Relaxed structures: NaHS

Films of NaHS with (11-20) faces were cut to different thicknesses. Each has the bulk's composition, and bare surfaces. Indices refer to the conventional cell of the ordered crystal (R3m). The in-plane lattice was held at the bulk's, and all atoms relaxed.

NaHS (R3m), relaxed in HSE06:
{"group": "R3m", "cell": {"a": 4.466, "c": 9.007}, "sites": [["H", "3a", 0, 0, 0.3625], ["Na", "3a", 0, 0, 0.9993], ["S", "3a", 0, 0, 0.5118]]}

NaHS (R3m), relaxed in PBEsol:
{"group": "R3m", "cell": {"a": 4.427, "c": 8.799}, "sites": [["H", "3a", 0, 0, 0.3579], ["Na", "3a", 0, 0, 0.0028], ["S", "3a", 0, 0, 0.5129]]}

NaHS (R3m), relaxed in r2SCAN+D4:
{"group": "R3m", "cell": {"a": 4.411, "c": 8.917}, "sites": [["H", "3a", 0, 0, 0.36], ["Na", "3a", 0, 0, 0.0027], ["S", "3a", 0, 0, 0.5109]]}

The (11-20) surface of NaHS (R3m), 6.6 Å film, relaxed in HSE06:
9
Lattice="3.9581 0.0284 0 -1.1246 5.8614 0 0 0 17.4266" pbc="T T F"
H 3.132 0.31 5.898
S 1.932 0.051 6.454
Na 1.384 2.984 6.68
Na 3.665 0.221 8.713
S 3.337 3.086 8.713
H 0.218 4.111 8.713
Na 1.384 2.984 10.746
S 1.932 0.051 10.973
H 3.132 0.31 11.528

The (11-20) surface of NaHS (R3m), 6.6 Å film, relaxed in PBEsol:
9
Lattice="3.8902 0 0 -1.1468 5.7804 0 0 0 17.4266" pbc="T T F"
H 3.096 0.296 5.965
S 1.86 0.021 6.473
Na 1.324 2.925 6.673
Na 3.641 0.189 8.713
S 3.241 3.018 8.713
H 0.231 4.062 8.713
Na 1.324 2.925 10.754
S 1.86 0.021 10.953
H 3.096 0.296 11.462

The (11-20) surface of NaHS (R3m), 6.6 Å film, relaxed in r2SCAN:
9
Lattice="3.9336 0.0329 0 -1.1106 5.8217 0 0 0 17.4266" pbc="T T F"
H 3.106 0.333 5.956
S 1.895 0.048 6.476
Na 1.371 2.969 6.678
Na 3.707 0.217 8.713
S 3.314 3.061 8.713
H 0.245 4.062 8.713
Na 1.371 2.969 10.749
S 1.895 0.048 10.95
H 3.106 0.333 11.47

The (11-20) surface of NaHS (R3m), 6.6 Å film, relaxed in r2SCAN+D4:
9
Lattice="3.9144 0.0323 0 -1.1059 5.7936 0 0 0 17.4266" pbc="T T F"
H 3.096 0.336 5.971
S 1.881 0.048 6.479
Na 1.358 2.955 6.671
Na 3.696 0.212 8.713
S 3.291 3.044 8.713
H 0.252 4.036 8.713
Na 1.358 2.955 10.756
S 1.881 0.048 10.948
H 3.096 0.336 11.456

The (11-20) surface of NaHS (R3m), 11.1 Å film, relaxed in HSE06:
15
Lattice="3.9581 0.0284 0 -1.1246 5.8614 0 0 0 21.8532" pbc="T T F"
H 3.15 0.303 5.86
S 1.969 0.023 6.441
Na 1.369 2.992 6.704
Na 3.847 0.143 8.602
S 3.325 2.983 8.728
H 0.255 3.949 8.919
H 2.901 0.793 10.927
Na 1.438 2.942 10.927
S 0.707 5.838 10.927
H 0.255 3.949 12.934
S 3.325 2.983 13.125
Na 3.847 0.143 13.251
Na 1.369 2.992 15.149
S 1.969 0.023 15.412
H 3.15 0.303 15.993

The (11-20) surface of NaHS (R3m), 11.1 Å film, relaxed in PBEsol:
15
Lattice="3.8902 0 0 -1.1468 5.7804 0 0 0 21.8532" pbc="T T F"
H 3.127 0.306 5.927
S 1.902 0.028 6.458
Na 1.303 2.948 6.716
Na 3.779 0.095 8.616
S 3.235 2.911 8.749
H 0.243 3.908 9.008
H 2.885 0.74 10.927
Na 1.386 2.832 10.927
S 0.648 5.7 10.927
H 0.243 3.908 12.845
S 3.235 2.911 13.104
Na 3.779 0.095 13.238
Na 1.303 2.948 15.137
S 1.902 0.028 15.395
H 3.127 0.306 15.927

The (11-20) surface of NaHS (R3m), 11.1 Å film, relaxed in r2SCAN:
15
Lattice="3.9336 0.0329 0 -1.1106 5.8217 0 0 0 21.8532" pbc="T T F"
H 3.126 0.304 5.936
S 0.816 5.826 6.471
Na 1.366 2.941 6.705
Na 3.827 0.135 8.638
S 3.306 2.976 8.741
H 0.293 3.92 8.85
H 2.893 0.848 10.927
Na 1.398 2.955 10.927
S 0.725 5.835 10.927
H 0.293 3.92 13.004
S 3.306 2.976 13.112
Na 3.827 0.135 13.216
Na 1.366 2.941 15.148
S 0.816 5.826 15.383
H 3.126 0.304 15.917

The (11-20) surface of NaHS (R3m), 11.1 Å film, relaxed in r2SCAN+D4:
15
Lattice="3.9144 0.0323 0 -1.1059 5.7936 0 0 0 21.8532" pbc="T T F"
H 3.116 0.308 5.958
S 0.806 5.802 6.482
Na 1.354 2.928 6.706
Na 3.81 0.13 8.648
S 3.286 2.96 8.748
H 0.299 3.898 8.861
H 2.885 0.843 10.927
Na 1.387 2.935 10.927
S 0.721 5.803 10.927
H 0.299 3.898 12.992
S 3.286 2.96 13.105
Na 3.81 0.13 13.206
Na 1.354 2.928 15.147
S 0.806 5.802 15.372
H 3.116 0.308 15.896

The (11-20) surface of NaHS (R3m), 15.5 Å film, relaxed in HSE06:
21
Lattice="3.9581 0.0284 0 -1.1246 5.8614 0 0 0 26.2799" pbc="T T F"
H 3.161 0.265 5.847
S 0.852 5.846 6.422
Na 1.39 2.947 6.684
Na 3.847 0.131 8.592
S 3.335 2.977 8.718
H 0.28 3.94 8.828
H 2.894 0.845 10.909
Na 1.412 2.979 10.917
S 0.733 5.848 10.887
Na 3.944 0.071 13.14
S 3.29 2.922 13.14
H 0.344 3.779 13.14
H 2.894 0.845 15.371
Na 1.412 2.979 15.363
S 0.733 5.848 15.393
H 0.28 3.94 17.452
S 3.335 2.977 17.562
Na 3.847 0.131 17.688
Na 1.39 2.947 19.596
S 0.852 5.846 19.858
H 3.161 0.265 20.433

The (11-20) surface of NaHS (R3m), 15.5 Å film, relaxed in PBEsol:
21
Lattice="3.8902 0 0 -1.1468 5.7804 0 0 0 26.2799" pbc="T T F"
H 3.13 0.24 5.934
S 0.759 5.739 6.464
Na 1.331 2.876 6.707
Na 3.776 0.087 8.639
S 3.242 2.91 8.758
H 0.287 3.9 8.856
H 2.868 0.845 10.928
Na 1.345 2.91 10.937
S 0.674 5.751 10.906
Na 3.851 0.02 13.14
S 3.21 2.851 13.14
H 0.346 3.749 13.14
Na 1.345 2.91 15.343
H 2.868 0.845 15.352
S 0.674 5.751 15.374
H 0.287 3.9 17.423
S 3.242 2.91 17.521
Na 3.776 0.087 17.641
Na 1.331 2.876 19.573
S 0.759 5.739 19.816
H 3.13 0.24 20.345

The (11-20) surface of NaHS (R3m), 15.5 Å film, relaxed in r2SCAN:
21
Lattice="3.9336 0.0329 0 -1.1106 5.8217 0 0 0 26.2799" pbc="T T F"
H 3.134 0.28 5.932
S 0.824 5.802 6.466
Na 1.377 2.916 6.706
Na 3.836 0.118 8.633
S 3.314 2.96 8.747
H 0.305 3.902 8.832
H 2.894 0.861 10.915
Na 1.39 2.954 10.937
S 0.748 5.822 10.908
Na 3.896 0.066 13.14
S 3.285 2.923 13.14
H 0.361 3.781 13.14
Na 1.39 2.954 15.343
H 2.894 0.861 15.365
S 0.748 5.822 15.372
H 0.305 3.902 17.448
S 3.314 2.96 17.533
Na 3.836 0.118 17.647
Na 1.377 2.916 19.574
S 0.824 5.802 19.814
H 3.134 0.28 20.348

The (11-20) surface of NaHS (R3m), 15.5 Å film, relaxed in r2SCAN+D4:
21
Lattice="3.9144 0.0323 0 -1.1059 5.7936 0 0 0 26.2799" pbc="T T F"
H 3.123 0.279 5.958
S 0.814 5.772 6.484
Na 1.367 2.897 6.714
Na 3.817 0.112 8.651
S 3.294 2.944 8.761
H 0.313 3.879 8.839
H 2.885 0.862 10.921
Na 1.377 2.94 10.946
S 0.743 5.797 10.917
Na 3.87 0.066 13.14
S 3.268 2.913 13.14
H 0.365 3.769 13.14
Na 1.377 2.94 15.334
H 2.885 0.862 15.359
S 0.743 5.797 15.363
H 0.313 3.879 17.44
S 3.294 2.944 17.519
Na 3.817 0.112 17.629
Na 1.367 2.897 19.566
S 0.814 5.772 19.796
H 3.123 0.279 20.322

The (11-20) surface of NaHS (R3m), 19.9 Å film, relaxed in HSE06:
27
Lattice="3.9581 0.0284 0 -1.1246 5.8614 0 0 0 30.7065" pbc="T T F"
H 3.164 0.26 5.819
S 0.858 5.842 6.4
Na 1.394 2.945 6.666
Na 3.854 0.122 8.568
S 3.34 2.967 8.7
H 0.285 3.93 8.824
H 2.902 0.827 10.885
Na 1.424 2.964 10.901
S 0.737 5.835 10.865
Na 3.947 0.063 13.12
S 3.295 2.916 13.13
H 0.349 3.774 13.108
H 2.892 0.865 15.353
Na 1.395 2.986 15.353
S 0.756 5.839 15.353
Na 3.947 0.063 17.587
S 3.295 2.916 17.577
H 0.349 3.774 17.598
H 2.902 0.827 19.822
Na 1.424 2.964 19.805
S 0.737 5.835 19.842
H 0.285 3.93 21.883
S 3.34 2.967 22.006
Na 3.854 0.122 22.139
Na 1.394 2.945 24.041
S 0.858 5.842 24.307
H 3.164 0.26 24.888

The (11-20) surface of NaHS (R3m), 19.9 Å film, relaxed in PBEsol:
27
Lattice="3.8902 0 0 -1.1468 5.7804 0 0 0 30.7065" pbc="T T F"
H 3.133 0.23 5.929
S 0.763 5.731 6.463
Na 1.334 2.868 6.711
Na 3.782 0.077 8.635
S 3.247 2.9 8.762
H 0.29 3.89 8.867
H 2.873 0.834 10.917
Na 1.351 2.9 10.942
S 0.679 5.741 10.901
Na 3.854 0.015 13.134
S 3.216 2.846 13.149
H 0.351 3.744 13.143
H 2.873 0.853 15.353
Na 1.336 2.906 15.353
S 0.698 5.738 15.353
Na 3.854 0.015 17.573
S 3.216 2.846 17.558
H 0.351 3.744 17.564
H 2.873 0.834 19.79
Na 1.351 2.9 19.764
S 0.679 5.741 19.806
H 0.29 3.89 21.84
S 3.247 2.9 21.944
Na 3.782 0.077 22.072
Na 1.334 2.868 23.996
S 0.763 5.731 24.244
H 3.133 0.23 24.778

The (11-20) surface of NaHS (R3m), 19.9 Å film, relaxed in r2SCAN:
27
Lattice="3.9336 0.0329 0 -1.1106 5.8217 0 0 0 30.7065" pbc="T T F"
H 3.141 0.275 5.929
S 0.83 5.794 6.458
Na 1.383 2.908 6.699
Na 3.842 0.109 8.625
S 3.319 2.951 8.741
H 0.31 3.893 8.827
H 2.898 0.849 10.909
Na 1.395 2.943 10.933
S 0.752 5.811 10.899
Na 3.902 0.054 13.131
S 3.287 2.912 13.142
H 0.367 3.766 13.134
H 2.892 0.869 15.353
Na 1.377 2.95 15.353
S 0.765 5.809 15.353
Na 3.902 0.054 17.575
S 3.287 2.912 17.564
H 0.367 3.766 17.572
H 2.898 0.849 19.797
Na 1.395 2.943 19.773
S 0.752 5.811 19.808
H 0.31 3.893 21.879
S 3.319 2.951 21.965
Na 3.842 0.109 22.081
Na 1.383 2.908 24.007
S 0.83 5.794 24.248
H 3.141 0.275 24.777

The (11-20) surface of NaHS (R3m), 19.9 Å film, relaxed in r2SCAN+D4:
27
Lattice="3.9144 0.0323 0 -1.1059 5.7936 0 0 0 30.7065" pbc="T T F"
H 3.128 0.268 5.967
S 0.818 5.76 6.49
Na 1.372 2.884 6.722
Na 3.821 0.101 8.658
S 3.298 2.933 8.77
H 0.317 3.868 8.845
H 2.888 0.853 10.927
S 0.748 5.785 10.921
Na 1.382 2.929 10.955
Na 3.879 0.056 13.141
H 0.371 3.757 13.146
S 3.272 2.903 13.153
H 2.884 0.874 15.353
Na 1.37 2.937 15.353
S 0.761 5.785 15.353
Na 3.879 0.056 17.565
S 3.272 2.903 17.554
H 0.371 3.757 17.56
H 2.888 0.853 19.779
Na 1.382 2.929 19.751
S 0.748 5.785 19.786
S 3.298 2.933 21.936
H 0.317 3.868 21.862
Na 3.821 0.101 22.049
Na 1.372 2.884 23.985
S 0.818 5.76 24.216
H 3.128 0.268 24.739
